Relaxed structures: Pt3Ni3Ge4

One point defect at a time was put into Pt3Ni3Ge4: Ni vacancy (9-fold site); Ge vacancy (next to 4 Ni and 4 Pt). The perfect cell has 30 atoms. Its lattice was held, and the atoms relaxed.

Pt3Ni3Ge4 (Amm2), relaxed in r2SCAN:
{"group": "Amm2", "cell": {"a": 7.328, "b": 3.361, "c": 11.761}, "sites": [["Ge", "2a", 0, 0, 0.7679], ["Ge", "2b", 0.5, 0, 0.2537], ["Ge", "4c", 0.2373, 0, 0.4901], ["Ni", "2a", 0, 0, 0.9684], ["Ni", "4c", 0.305, 0, 0.841], ["Pt", "2b", 0.5, 0, 0.0258], ["Pt", "4c", 0.1928, 0, 0.161]]}

Pt3Ni3Ge4 (Amm2), relaxed in PBEsol:
{"group": "Amm2", "cell": {"a": 7.325, "b": 3.343, "c": 11.669}, "sites": [["Ge", "2a", 0, 0, 0.7686], ["Ge", "2b", 0.5, 0, 0.2544], ["Ge", "4c", 0.2369, 0, 0.4895], ["Ni", "2a", 0, 0, 0.9692], ["Ni", "4c", 0.3046, 0, 0.8403], ["Pt", "2b", 0.5, 0, 0.0259], ["Pt", "4c", 0.1929, 0, 0.1612]]}

A neutral Ni vacancy (9-fold site) in Pt3Ni3Ge4 (Amm2), 30-atom cell, relaxed in r2SCAN:
{"group": "Amm2", "cell": {"a": 7.328, "b": 10.084, "c": 11.761}, "sites": [["Ge", "2a", 0, 0, 0.7729], ["Ge", "2b", 0.5, 0, 0.2542], ["Ge", "4c", 0.237, 0, 0.4921], ["Ge", "4d", 0, 0.1633, 0.2677], ["Ge", "4e", 0.5, 0.1674, 0.7518], ["Ge", "8f", 0.2312, 0.163, 0.9897], ["Ni", "4c", 0.3055, 0, 0.8391], ["Ni", "4d", 0, 0.1677, 0.4685], ["Ni", "8f", 0.3059, 0.168, 0.3422], ["Pt", "2b", 0.5, 0, 0.0236], ["Pt", "4c", 0.1938, 0, 0.1572], ["Pt", "4e", 0.5, 0.1693, 0.5265], ["Pt", "8f", 0.1916, 0.1687, 0.6617]]}

A neutral Ni vacancy (9-fold site) in Pt3Ni3Ge4 (Amm2), 30-atom cell, relaxed in PBEsol:
{"group": "Amm2", "cell": {"a": 7.325, "b": 10.029, "c": 11.669}, "sites": [["Ge", "2a", 0, 0, 0.7714], ["Ge", "2b", 0.5, 0, 0.2532], ["Ge", "4c", 0.2446, 0, 0.4956], ["Ge", "4d", 0, 0.1613, 0.2698], ["Ge", "4e", 0.5, 0.1699, 0.7536], ["Ge", "8f", 0.2251, 0.1614, 0.9866], ["Ni", "4c", 0.3053, 0, 0.8366], ["Ni", "4d", 0, 0.1626, 0.4704], ["Ni", "8f", 0.305, 0.1653, 0.3425], ["Pt", "2b", 0.5, 0, 0.0221], ["Pt", "4c", 0.1936, 0, 0.1566], ["Pt", "4e", 0.5, 0.1767, 0.5271], ["Pt", "8f", 0.1918, 0.1716, 0.6622]]}

A neutral Ge vacancy (next to 4 Ni and 4 Pt) in Pt3Ni3Ge4 (Amm2), 30-atom cell, relaxed in r2SCAN:
29
Lattice="-7.3281 0 0 0 5.0419 -5.8803 0 -5.0419 -5.8803" pbc="T T T"
Ni -0.016 0 -11.441
Ni -5.1 0 -9.946
Ni -2.241 0 -9.932
Ge -0.017 0 -9.091
Ge -3.646 -1.616 -8.803
Ge -3.646 1.616 -8.803
Pt -5.922 -1.624 -7.78
Pt -5.922 1.624 -7.78
Pt -1.393 -1.585 -7.722
Pt -1.393 1.585 -7.722
Pt -3.656 -1.56 -6.156
Pt -3.656 1.56 -6.156
Ge -5.511 -3.334 -5.813
Ge -1.776 -3.278 -5.801
Ge -5.511 3.334 -5.813
Ge -1.776 3.278 -5.801
Ge -5.651 0 -5.69
Ni -7.278 -1.761 -5.49
Ni -7.278 1.761 -5.49
Ni -2.302 -1.767 -3.966
Ni -5.099 -1.731 -3.984
Ni -5.099 1.731 -3.984
Ni -2.302 1.767 -3.966
Ge -0.036 -1.716 -3.138
Ge -3.648 0 -3.058
Ge -0.036 1.716 -3.138
Pt -5.905 0 -1.91
Pt -1.4 0 -1.93
Pt -3.633 0 -0.351

A neutral Ge vacancy (next to 4 Ni and 4 Pt) in Pt3Ni3Ge4 (Amm2), 30-atom cell, relaxed in PBEsol:
29
Lattice="-7.3251 0 0 0 5.0145 -5.8343 0 -5.0145 -5.8343" pbc="T T T"
Ni -0.01 0 -11.378
Ni -5.095 0 -9.874
Ni -2.233 0 -9.865
Ge -0.011 0 -9.059
Ge -3.641 -1.597 -8.735
Ge -3.641 1.597 -8.735
Pt -5.915 -1.585 -7.709
Pt -1.394 -1.539 -7.652
Pt -1.394 1.539 -7.652
Pt -5.915 1.585 -7.709
Pt -3.648 -1.509 -6.094
Pt -3.648 1.509 -6.094
Ge -5.506 -3.308 -5.777
Ge -1.788 -3.262 -5.767
Ge -5.506 3.308 -5.777
Ge -1.788 3.262 -5.767
Ge -5.676 0 -5.595
Ni -7.291 -1.755 -5.446
Ni -7.291 1.755 -5.446
Ni -2.282 -1.761 -3.926
Ni -5.101 -1.746 -3.935
Ni -5.101 1.746 -3.935
Ni -2.282 1.761 -3.926
Ge -0.034 -1.728 -3.101
Ge -3.646 0 -3.064
Ge -0.034 1.728 -3.101
Pt -5.903 0 -1.908
Pt -1.401 0 -1.922
Pt -3.636 0 -0.366
